Computed properties of Li2TaNbP2I2 (P-6m2)

Li2TaNbP2I2 was built from LiNbNCl (P-6m2; itself made from NaNbO2 by substitution) by making a 3 + 3 superlattice of Nb and Ta (0001) planes (on the ordered crystal's own axes), then replacing N by P, then replacing Cl by I.

How was it computed?
PBEsol: plane-wave DFT, gave the structure
SevenNet-0: machine-learned potential, relaxed for itself

Computing times, on virtual CPUs of a shared Intel Xeon (Granite Rapids) server
Method | k-points | One run
PBEsol | 10×10×1 | 5.2 min on 1 CPU
SevenNet-0 | n/a | under 1 s on 1 CPU
One run is the wall time to compute the 24-atom cell from scratch, at fixed geometry with those k-points, plus any analysis of its bands, orbitals and charges, which differs between methods.

A machine-learned potential finds that this structure, once disturbed, distorts and gains at least 82 meV per atom. The density of states is a broadened average over interpolated bands, and can be 20% or more from the value at the Fermi level itself. The formation energy's elemental references include the I2 molecule and orthorhombic P.

Where are the atoms?
The crystal is hexagonal, P-6m2 (No. 187), with a = 3.553 Å, c = 42.980 Å. Its sites are Li 2h (1/3, 2/3, 0.1060), 2h (1/3, 2/3, 0.2286), 2h (1/3, 2/3, 0.4387); P 2g (0, 0, 0.1324), 2g (0, 0, 0.2016), 2g (0, 0, 0.4655); I 2i (2/3, 1/3, 0.2879), 2i (2/3, 1/3, 0.0459), 2i (2/3, 1/3, 0.3797); Ta 2i (2/3, 1/3, 0.1670), 1a (0, 0, 0); Nb 1f (2/3, 1/3, 1/2), 2g (0, 0, 0.3338).

What does the calculation predict?
Property | PBEsol | SevenNet-0
Formation energy (eV/atom) | −0.485 | −0.561
Volume per atom (Å³) | 19.58 | 19.79
Density of states within 0.4 eV of E_F (states/eV per atom) | 0.61 | n/a

It has no band gap in PBEsol, and the states at the Fermi level are mainly Nb d and Ta d.

What is known of its stability?
At 0 K, SevenNet-0 finds a vibration that is very soft or unstable.